Relaxed structures: Mn3Ir

Films of Mn3Ir with (0001) faces were cut to different thicknesses. Each has the bulk's composition, and bare surfaces. The in-plane lattice was held at the bulk's, and all atoms relaxed.

Mn3Ir (P63/mmc), relaxed in LDA:
{"group": "P6_3/mmc", "cell": {"a": 5.07, "c": 3.961}, "sites": [["Ir", "2c", "1/3", "2/3", 0.25], ["Mn", "6h", 0.1563, 0.3126, 0.75]]}

The (0001) surface of Mn3Ir (P63/mmc), 4.0 Å film, relaxed in LDA (doubtful):
8
Lattice="5.0697 0 0 -2.5349 4.3905 0 0 0 14.9807" pbc="T T F"
Ir 0 2.927 6.519
Mn 1.215 0.702 6.6
Mn 3.854 0.702 6.6
Mn 2.535 2.987 6.6
Mn 0 1.403 8.38
Mn -1.319 3.689 8.38
Mn 1.319 3.689 8.38
Ir 2.535 1.464 8.462

The (0001) surface of Mn3Ir (P63/mmc), 5.9 Å film, relaxed in LDA (doubtful):
12
Lattice="5.0697 0 0 -2.5349 4.3905 0 0 0 16.9613" pbc="T T F"
Ir 0 2.927 6.543
Mn 1.196 0.69 6.585
Mn 3.874 0.69 6.585
Mn 2.535 3.01 6.585
Mn 0 1.365 8.481
Ir 2.535 1.464 8.481
Mn -1.352 3.708 8.481
Mn 1.352 3.708 8.481
Mn 1.196 0.69 10.376
Mn 3.874 0.69 10.376
Ir 0 2.927 10.419
Mn 2.535 3.01 10.376

The (0001) surface of Mn3Ir (P63/mmc), 7.9 Å film, relaxed in LDA (doubtful):
16
Lattice="5.0697 0 0 -2.5349 4.3905 0 0 0 18.942" pbc="T T F"
Ir 0 2.927 6.506
Mn 1.207 0.697 6.593
Mn 3.863 0.697 6.593
Mn 2.535 2.997 6.593
Mn 0 1.362 8.419
Mn -1.355 3.71 8.419
Mn 1.355 3.71 8.419
Ir 2.535 1.464 8.514
Ir 0 2.927 10.428
Mn 1.18 0.681 10.523
Mn 3.89 0.681 10.523
Mn 2.535 3.028 10.523
Mn 0 1.394 12.349
Mn -1.328 3.694 12.349
Mn 1.328 3.694 12.349
Ir 2.535 1.464 12.436
